Computed properties of ScGe2SbTe5 (P3m1)

The starting structure is that of Ge2Sb2Te5 (P-3m1), with 1/2 of the Sb replaced by Sc in one ordered arrangement.

Structure relaxed by rVV10 in the program VASP. Also run on that structure: the hybrid r2SCAN0 (our DFT code).

Computing times, on virtual CPUs of a shared Intel Xeon (Granite Rapids) server
Method | k-points | One run
rVV10 (VASP) | 7×7×2 | not given
r2SCAN (GPAW) | 7×7×2 | 13 min on 2 CPUs
r2SCAN0 (our DFT code) | 4×4×1 | not given
One run is the wall time to compute the 9-atom cell from scratch, at fixed geometry with those k-points, plus any analysis of its bands, orbitals and charges, which differs between methods.

The r2SCAN0 k-mesh misses a band edge, which was reached by a step of 0.21 eV along the rVV10 bands. Spin-orbit coupling is left out of the properties listed below, though the crystal holds Te. The geometry comes from the rVV10 functional, which tends to make lattice constants too large, by up to about 3%.

data_ScGe2SbTe5
_symmetry_space_group_name_H-M 'P3m1'
_symmetry_Int_Tables_number 156
_cell_length_a 4.291
_cell_length_b 4.291
_cell_length_c 17.313
_cell_angle_alpha 90
_cell_angle_beta 90
_cell_angle_gamma 120
loop_
_atom_site_label
_atom_site_fract_x
_atom_site_fract_y
_atom_site_fract_z
Sc1 0 0 0.3193
Ge1 0.3333 0.6667 0.8948
Ge2 0.6667 0.3333 0.1014
Sb1 0 0 0.6728
Te1 0 0 0.0085
Te2 0.6667 0.3333 0.8028
Te3 0.3333 0.6667 0.2169
Te4 0.3333 0.6667 0.574
Te5 0.6667 0.3333 0.4095

Sc has 6 Te at 2.93 to 3.05 Å; Ge has 6 Te at 2.94 to 3.18 Å; Sb has 6 Te at 3.01 to 3.35 Å.

Band gap (eV): rVV10 gives 0.42, r2SCAN0 gives 1.18
Formation energy (eV/atom): rVV10 gives −0.399
Volume per atom (Å³): rVV10 gives 30.67
Harmonic-mean hole mass (m_e): rVV10 gives 0.17

In rVV10 the gap is nearly direct; the valence edge is mainly Te p; the conduction edge is mainly Sb p, Ge p and Te p.